Relaxed structures: Ta4CoP

One point defect at a time was put into Ta4CoP: Co vacancy; H interstitial. The perfect cell has 24 atoms. Its lattice was held, and the atoms relaxed.

Ta4CoP (P4/mcc), relaxed in r2SCAN:
{"group": "P4/mcc", "cell": {"a": 6.111, "c": 4.963}, "sites": [["Co", "2a", 0, 0, 0.25], ["P", "2c", 0.5, 0.5, 0.25], ["Ta", "8m", 0.1566, 0.3319, 0]]}

Ta4CoP (P4/mcc), relaxed in PBEsol:
{"group": "P4/mcc", "cell": {"a": 6.081, "c": 4.936}, "sites": [["Co", "2a", 0, 0, 0.25], ["P", "2c", 0.5, 0.5, 0.25], ["Ta", "8m", 0.1574, 0.3325, 0]]}

A neutral Co vacancy in Ta4CoP (P4/mcc), 24-atom cell, relaxed in r2SCAN:
{"group": "I422", "cell": {"a": 8.643, "c": 9.926}, "sites": [["Co", "2a", 0, 0, 0], ["Co", "4e", 0, 0, 0.2465], ["P", "4c", 0, 0.5, 0], ["P", "4d", 0, 0.5, 0.25], ["Ta", "16k", 0.0834, 0.2381, 0.6273], ["Ta", "16k", 0.0904, 0.2466, 0.1211]]}

A neutral Co vacancy in Ta4CoP (P4/mcc), 24-atom cell, relaxed in PBEsol:
{"group": "I422", "cell": {"a": 8.6, "c": 9.872}, "sites": [["Co", "2a", 0, 0, 0], ["Co", "4e", 0, 0, 0.2466], ["P", "4c", 0, 0.5, 0], ["P", "4d", 0, 0.5, 0.25], ["Ta", "16k", 0.0835, 0.2385, 0.6269], ["Ta", "16k", 0.0905, 0.2472, 0.1212]]}

A neutral H interstitial in Ta4CoP (P4/mcc), 24-atom cell, relaxed in r2SCAN:
25
Lattice="6.1115 0 4.9631 0 6.1115 4.9631 0 -6.1115 4.9631" pbc="T T T"
Ta 0.963 -2.042 2.49
Ta 2.031 0.957 2.478
Co 0 -0.002 3.725
Ta 0.955 -4.084 4.964
Ta 2.024 -0.96 4.951
Ta 4.094 0.942 4.965
Ta 0.955 2.03 4.963
P 3.06 -3.06 6.203
Co 0.002 0 6.201
Co 6.108 -0.007 6.211
P 3.059 3.064 6.206
Ta 0.952 -2.062 7.416
Ta 4.105 -0.98 7.441
Ta 2.041 1.026 7.429
Ta 5.136 2.021 7.453
H 2.279 -0.746 8.022
P 3.072 -3.098 8.696
P 3.057 3.067 8.697
Ta 5.154 -2.026 9.934
Ta 4.081 0.955 9.937
Ta 5.154 4.082 9.921
Ta 2.013 -0.965 9.957
Ta 4.085 -0.966 12.408
Ta 5.15 2.026 12.399
Co 6.096 0.006 13.658

A neutral H interstitial in Ta4CoP (P4/mcc), 24-atom cell, relaxed in PBEsol:
25
Lattice="6.081 0 4.9358 0 6.081 4.9358 0 -6.081 4.9358" pbc="T T T"
Ta 0.964 -2.036 2.479
Ta 2.023 0.956 2.464
Co 0 -0.001 3.704
Ta 0.956 -4.058 4.936
Ta 2.019 -0.96 4.929
Ta 4.071 0.944 4.936
Ta 0.955 2.026 4.934
P 3.046 -3.046 6.168
Co 0.001 0.001 6.166
Co 6.078 -0.007 6.176
P 3.045 3.048 6.17
Ta 0.948 -2.057 7.373
Ta 4.083 -0.978 7.399
Ta 2.03 1.027 7.385
Ta 5.105 2.013 7.411
H 2.263 -0.745 7.985
P 3.055 -3.079 8.646
P 3.043 3.051 8.649
Ta 5.122 -2.02 9.879
Ta 2.008 -0.967 9.907
Ta 4.056 0.954 9.882
Ta 5.123 4.059 9.865
Ta 4.062 -0.965 12.339
Ta 5.121 2.019 12.331
Co 6.07 0.004 13.58
